Relaxed structures: Si3N4

In Si3N4, one Si atom in 12 was replaced by Al, Ge or Sb. All runs used one cell of 28 atoms, in which the atoms and the lattice relaxed.

Al substituting for Si in Si3N4 (P63/m), 1 in 12, spin-polarized, relaxed in PBE (VASP):
28
Lattice="0 0 5.8758 7.6882 -0.0118 0 -3.8543 6.6974 0" pbc="T T T"
Si 5.236 1.167 0.733
Si 2.228 1.525 0.715
N -1.028 2.209 0.736
N 3.838 2.217 0.715
Si 4.042 3.957 0.735
N 2.452 4.701 0.721
N -1.444 6.525 0.668
N 5.27 0.2 2.203
N 1.402 1.959 2.203
Si -0.185 2.695 2.203
N 0.07 4.402 2.203
N 4.802 4.412 2.203
Si 1.628 5.144 2.203
Al -1.407 5.529 2.203
Si 5.236 1.167 3.674
Si 2.228 1.525 3.692
N -1.028 2.209 3.671
N 3.838 2.217 3.692
Si 4.042 3.957 3.672
N 2.452 4.701 3.686
N -1.444 6.525 3.739
N 5.287 0.207 5.141
N 1.386 2.065 5.141
Si -0.222 2.731 5.141
N 4.866 4.449 5.141
N -0.026 4.483 5.141
Si 1.601 5.162 5.141
Si -1.444 5.556 5.141

Ge substituting for Si in Si3N4 (P63/m), 1 in 12, relaxed in PBE (VASP):
28
Lattice="0 0 5.8802 7.6901 0.0033 0 -3.8422 6.672 0" pbc="T T T"
Si 5.241 1.168 0.733
Si 2.235 1.566 0.721
N -1.027 2.194 0.736
N 3.847 2.222 0.727
Si 4.051 3.951 0.725
N 2.464 4.685 0.724
N -1.44 6.511 0.668
N 5.262 0.203 2.205
N 1.401 1.975 2.205
Si -0.198 2.681 2.205
N 0.073 4.395 2.205
N 4.827 4.423 2.205
Si 1.643 5.13 2.205
Ge -1.384 5.515 2.205
Si 5.241 1.168 3.677
Si 2.235 1.566 3.689
N -1.027 2.194 3.674
N 3.847 2.222 3.684
Si 4.051 3.951 3.685
N 2.464 4.685 3.686
N -1.44 6.511 3.742
N 5.277 0.209 5.145
N 1.39 2.049 5.145
Si -0.224 2.723 5.145
N -0.014 4.46 5.145
N 4.882 4.455 5.145
Si 1.603 5.137 5.145
Si -1.409 5.507 5.145

Sb substituting for Si in Si3N4 (P63/m), 1 in 12, spin-polarized, relaxed in PBE (VASP):
28
Lattice="0 0 5.9729 7.6827 -0.0611 0 -3.8942 6.8086 0" pbc="T T T"
N -1.751 6.71 0.517
Si 5.23 1.132 0.739
Si 2.173 1.608 0.692
N -1.034 2.235 0.747
N 3.818 2.179 0.735
Si 4.03 3.919 0.734
N 2.493 4.777 0.715
N 5.271 0.139 2.24
N 1.402 1.929 2.24
Si -0.181 2.657 2.24
N 0.221 4.317 2.24
N 4.79 4.348 2.24
Si 1.712 5.179 2.24
Sb -1.304 5.716 2.24
Si 5.23 1.132 3.741
N -1.034 2.235 3.733
N 3.818 2.179 3.745
Si 4.03 3.919 3.746
Si 2.173 1.608 3.788
N 2.493 4.777 3.764
N -1.751 6.71 3.963
N 5.271 0.17 5.226
N 1.372 2.249 5.226
Si -0.275 2.841 5.226
N 4.874 4.354 5.226
N -0.084 4.608 5.226
Si 1.59 5.224 5.226
Si -1.538 5.614 5.226
